Relaxed structures: Pd12CuIn3

In Pd12CuIn3, one Pd atom in 24 (site 1 of 5) was replaced by Ag or Cd. All runs used one cell of 32 atoms, in which the atoms and the lattice relaxed.

Pd12CuIn3 (P4/mmm), relaxed in r2SCAN (our DFT code):
{"group": "P4/mmm", "cell": {"a": 4.005, "c": 15.478}, "sites": [["Cu", "1c", 0.5, 0.5, 0], ["In", "1d", 0.5, 0.5, 0.5], ["In", "2h", 0.5, 0.5, 0.2439], ["Pd", "1a", 0, 0, 0], ["Pd", "1b", 0, 0, 0.5], ["Pd", "2g", 0, 0, 0.2423], ["Pd", "4i", 0, 0.5, 0.1162], ["Pd", "4i", 0, 0.5, 0.3711]]}

Pd12CuIn3 (P4/mmm), relaxed in PBEsol (VASP):
{"group": "P4/mmm", "cell": {"a": 3.971, "c": 15.403}, "sites": [["Cu", "1c", 0.5, 0.5, 0], ["In", "1d", 0.5, 0.5, 0.5], ["In", "2h", 0.5, 0.5, 0.2439], ["Pd", "1a", 0, 0, 0], ["Pd", "1b", 0, 0, 0.5], ["Pd", "2g", 0, 0, 0.2424], ["Pd", "4i", 0, 0.5, 0.116], ["Pd", "4i", 0, 0.5, 0.3712]]}

Pd12CuIn3 (P4/mmm), relaxed in rVV10 (our DFT code):
{"group": "P4/mmm", "cell": {"a": 4.071, "c": 15.758}, "sites": [["Cu", "1c", 0.5, 0.5, 0], ["In", "1d", 0.5, 0.5, 0.5], ["In", "2h", 0.5, 0.5, 0.244], ["Pd", "1a", 0, 0, 0], ["Pd", "1b", 0, 0, 0.5], ["Pd", "2g", 0, 0, 0.2426], ["Pd", "4i", 0, 0.5, 0.1162], ["Pd", "4i", 0, 0.5, 0.3712]]}

Pd12CuIn3 (P4/mmm), relaxed in r2SCAN+SOC (our DFT code):
{"group": "P4/mmm", "cell": {"a": 4.005, "c": 15.479}, "sites": [["Cu", "1c", 0.5, 0.5, 0], ["In", "1d", 0.5, 0.5, 0.5], ["In", "2h", 0.5, 0.5, 0.244], ["Pd", "1a", 0, 0, 0], ["Pd", "1b", 0, 0, 0.5], ["Pd", "2g", 0, 0, 0.2424], ["Pd", "4i", 0, 0.5, 0.1162], ["Pd", "4i", 0, 0.5, 0.3711]]}

Pd12CuIn3 (P4/mmm), relaxed in HSE06 (our DFT code):
{"group": "P4/mmm", "cell": {"a": 4.038, "c": 15.301}, "sites": [["Cu", "1c", 0.5, 0.5, 0], ["In", "1d", 0.5, 0.5, 0.5], ["In", "2h", 0.5, 0.5, 0.244], ["Pd", "1a", 0, 0, 0], ["Pd", "1b", 0, 0, 0.5], ["Pd", "2g", 0, 0, 0.2422], ["Pd", "4i", 0, 0.5, 0.1169], ["Pd", "4i", 0, 0.5, 0.371]]}

Ag substituting for Pd (site 1 of 5) in Pd12CuIn3 (P4/mmm), 1 in 24, relaxed in r2SCAN (our DFT code):
{"group": "I4/mmm", "cell": {"a": 5.678, "c": 30.94}, "sites": [["Ag", "2a", 0, 0, 0], ["Cu", "4c", 0, 0.5, 0], ["In", "4d", 0, 0.5, 0.25], ["In", "8g", 0, 0.5, 0.1224], ["Pd", "2b", 0, 0, 0.5], ["Pd", "4e", 0, 0, 0.1214], ["Pd", "4e", 0, 0, 0.2499], ["Pd", "4e", 0, 0, 0.3779], ["Pd", "16m", 0.2486, 0.2486, 0.4413], ["Pd", "16m", 0.2499, 0.2499, 0.1859]]}

Ag substituting for Pd (site 1 of 5) in Pd12CuIn3 (P4/mmm), 1 in 24, relaxed in PBEsol (VASP):
{"group": "I4/mmm", "cell": {"a": 5.632, "c": 30.762}, "sites": [["Ag", "2a", 0, 0, 0], ["Cu", "4c", 0, 0.5, 0], ["In", "4d", 0, 0.5, 0.25], ["In", "8g", 0, 0.5, 0.1223], ["Pd", "2b", 0, 0, 0.5], ["Pd", "4e", 0, 0, 0.1214], ["Pd", "4e", 0, 0, 0.2499], ["Pd", "4e", 0, 0, 0.3779], ["Pd", "16m", 0.2486, 0.2486, 0.4414], ["Pd", "16m", 0.2499, 0.2499, 0.1859]]}

Ag substituting for Pd (site 1 of 5) in Pd12CuIn3 (P4/mmm), 1 in 24, relaxed in rVV10 (our DFT code):
{"group": "I4/mmm", "cell": {"a": 5.774, "c": 31.487}, "sites": [["Ag", "2a", 0, 0, 0], ["Cu", "4c", 0, 0.5, 0], ["In", "4d", 0, 0.5, 0.25], ["In", "8g", 0, 0.5, 0.1223], ["Pd", "2b", 0, 0, 0.5], ["Pd", "4e", 0, 0, 0.1215], ["Pd", "4e", 0, 0, 0.2499], ["Pd", "4e", 0, 0, 0.3778], ["Pd", "16m", 0.2486, 0.2486, 0.4413], ["Pd", "16m", 0.2499, 0.2499, 0.1859]]}

Ag substituting for Pd (site 1 of 5) in Pd12CuIn3 (P4/mmm), 1 in 24, relaxed in r2SCAN+SOC (our DFT code):
{"group": "I4/mmm", "cell": {"a": 5.678, "c": 30.941}, "sites": [["Ag", "2a", 0, 0, 0], ["Cu", "4c", 0, 0.5, 0], ["In", "4d", 0, 0.5, 0.25], ["In", "8g", 0, 0.5, 0.1224], ["Pd", "2b", 0, 0, 0.5], ["Pd", "4e", 0, 0, 0.1214], ["Pd", "4e", 0, 0, 0.2499], ["Pd", "4e", 0, 0, 0.3779], ["Pd", "16m", 0.2486, 0.2486, 0.4413], ["Pd", "16m", 0.2499, 0.2499, 0.1859]]}

Ag substituting for Pd (site 1 of 5) in Pd12CuIn3 (P4/mmm), 1 in 24, relaxed in HSE06 (our DFT code):
{"group": "I4/mmm", "cell": {"a": 5.724, "c": 30.64}, "sites": [["Ag", "2a", 0, 0, 0], ["Cu", "4c", 0, 0.5, 0], ["In", "4d", 0, 0.5, 0.25], ["In", "8g", 0, 0.5, 0.1224], ["Pd", "2b", 0, 0, 0.5], ["Pd", "4e", 0, 0, 0.1215], ["Pd", "4e", 0, 0, 0.25], ["Pd", "4e", 0, 0, 0.3777], ["Pd", "16m", 0.2485, 0.2485, 0.4407], ["Pd", "16m", 0.2498, 0.2498, 0.1859]]}

Cd substituting for Pd (site 1 of 5) in Pd12CuIn3 (P4/mmm), 1 in 24, relaxed in r2SCAN (our DFT code) (doubtful):
{"group": "I4/mmm", "cell": {"a": 5.703, "c": 30.783}, "sites": [["Cd", "2a", 0, 0, 0], ["Cu", "4c", 0, 0.5, 0], ["In", "4d", 0, 0.5, 0.25], ["In", "8g", 0, 0.5, 0.1224], ["Pd", "2b", 0, 0, 0.5], ["Pd", "4e", 0, 0, 0.1213], ["Pd", "4e", 0, 0, 0.2501], ["Pd", "4e", 0, 0, 0.3773], ["Pd", "16m", 0.2481, 0.2481, 0.4413], ["Pd", "16m", 0.2494, 0.2494, 0.1859]]}

Cd substituting for Pd (site 1 of 5) in Pd12CuIn3 (P4/mmm), 1 in 24, relaxed in PBEsol (VASP):
{"group": "I4/mmm", "cell": {"a": 5.65, "c": 30.709}, "sites": [["Cd", "2a", 0, 0, 0], ["Cu", "4c", 0, 0.5, 0], ["In", "4d", 0, 0.5, 0.25], ["In", "8g", 0, 0.5, 0.1225], ["Pd", "2b", 0, 0, 0.5], ["Pd", "4e", 0, 0, 0.1214], ["Pd", "4e", 0, 0, 0.2501], ["Pd", "4e", 0, 0, 0.3771], ["Pd", "16m", 0.2478, 0.2478, 0.4411], ["Pd", "16m", 0.2494, 0.2494, 0.186]]}

Cd substituting for Pd (site 1 of 5) in Pd12CuIn3 (P4/mmm), 1 in 24, relaxed in rVV10 (our DFT code):
{"group": "I4/mmm", "cell": {"a": 5.798, "c": 31.328}, "sites": [["Cd", "2a", 0, 0, 0], ["Cu", "4c", 0, 0.5, 0], ["In", "4d", 0, 0.5, 0.25], ["In", "8g", 0, 0.5, 0.1224], ["Pd", "2b", 0, 0, 0.5], ["Pd", "4e", 0, 0, 0.1214], ["Pd", "4e", 0, 0, 0.25], ["Pd", "4e", 0, 0, 0.3772], ["Pd", "16m", 0.2482, 0.2482, 0.4413], ["Pd", "16m", 0.2494, 0.2494, 0.186]]}

Cd substituting for Pd (site 1 of 5) in Pd12CuIn3 (P4/mmm), 1 in 24, relaxed in r2SCAN+SOC (our DFT code):
{"group": "I4/mmm", "cell": {"a": 5.702, "c": 30.797}, "sites": [["Cd", "2a", 0, 0, 0], ["Cu", "4c", 0, 0.5, 0], ["In", "4d", 0, 0.5, 0.25], ["In", "8g", 0, 0.5, 0.1224], ["Pd", "2b", 0, 0, 0.5], ["Pd", "4e", 0, 0, 0.1213], ["Pd", "4e", 0, 0, 0.25], ["Pd", "4e", 0, 0, 0.3773], ["Pd", "16m", 0.2481, 0.2481, 0.4413], ["Pd", "16m", 0.2494, 0.2494, 0.186]]}

Cd substituting for Pd (site 1 of 5) in Pd12CuIn3 (P4/mmm), 1 in 24, relaxed in HSE06 (our DFT code):
{"group": "I4/mmm", "cell": {"a": 5.728, "c": 30.698}, "sites": [["Cd", "2a", 0, 0, 0], ["Cu", "4c", 0, 0.5, 0], ["In", "4d", 0, 0.5, 0.25], ["In", "8g", 0, 0.5, 0.1226], ["Pd", "2b", 0, 0, 0.5], ["Pd", "4e", 0, 0, 0.1213], ["Pd", "4e", 0, 0, 0.2503], ["Pd", "4e", 0, 0, 0.3771], ["Pd", "16m", 0.2482, 0.2482, 0.4409], ["Pd", "16m", 0.2491, 0.2491, 0.186]]}
